Fe7Sn4 (P-6m2)

Fe7Sn4 was built from Fe7Ge4 (P-6m2) by replacing Ge by Sn.

Structure relaxed by PBE in our DFT code. Also run on that structure: LDA (VASP). Relaxed separately: the machine-learned potential PET-OMat-S and r2SCAN (our DFT code).

Computing times, on virtual CPUs of a shared Intel Xeon (Granite Rapids) server
Method | k-points | One run
PBE (our DFT code) | 9×9×3 | 3.4 min on 2 CPUs
LDA (VASP) | 9×9×3 | not given
r2SCAN (our DFT code) | 9×9×3 | 3.2 min on 2 CPUs
PET-OMat-S | n/a | under 1 s on 1 CPU
One run is the wall time to compute the 11-atom cell from scratch, at fixed geometry with those k-points, plus any analysis of its bands, orbitals and charges, which differs between methods.

A machine-learned potential finds that this structure, once disturbed, distorts and gains at least 25 meV per atom. The density of states is a broadened average over interpolated bands, and can be 20% or more from the value at the Fermi level itself. The spins were started parallel, and another order may lie lower.

data_Fe7Sn4
_symmetry_space_group_name_H-M 'P-6m2'
_symmetry_Int_Tables_number 187
_cell_length_a 4.37
_cell_length_b 4.37
_cell_length_c 10.408
_cell_angle_alpha 90
_cell_angle_beta 90
_cell_angle_gamma 120
loop_
_atom_site_label
_atom_site_fract_x
_atom_site_fract_y
_atom_site_fract_z
Fe1 0.6667 0.3333 0.1323
Fe2 0.6667 0.3333 0.3757
Fe3 0.3333 0.6667 0.5
Fe4 0 0 0.2429
Sn1 0.3333 0.6667 0.2401
Sn2 0 0 0
Sn3 0 0 0.5

At 0 K, PET-OMat-S finds it unstable, with imaginary vibration at the zone centre (down to 91i cm⁻¹). In PBE it is unstable against its elements.

Method | Formation energy (eV/atom) | Spin moment per atom (μB) | Volume per atom (Å³) | Density of states within 0.4 eV of E_F (states/eV per atom)
PBE | 0.161 | 1.40 | 15.65 | 0.88
PET-OMat-S | 0.153 | n/a | 15.65 | n/a
r2SCAN | 0.228 | 1.57 | 15.73 | 0.65
LDA | n/a | 1.29 | n/a | 1.08

It has no band gap in PBE, and the states at the Fermi level are mainly Fe d.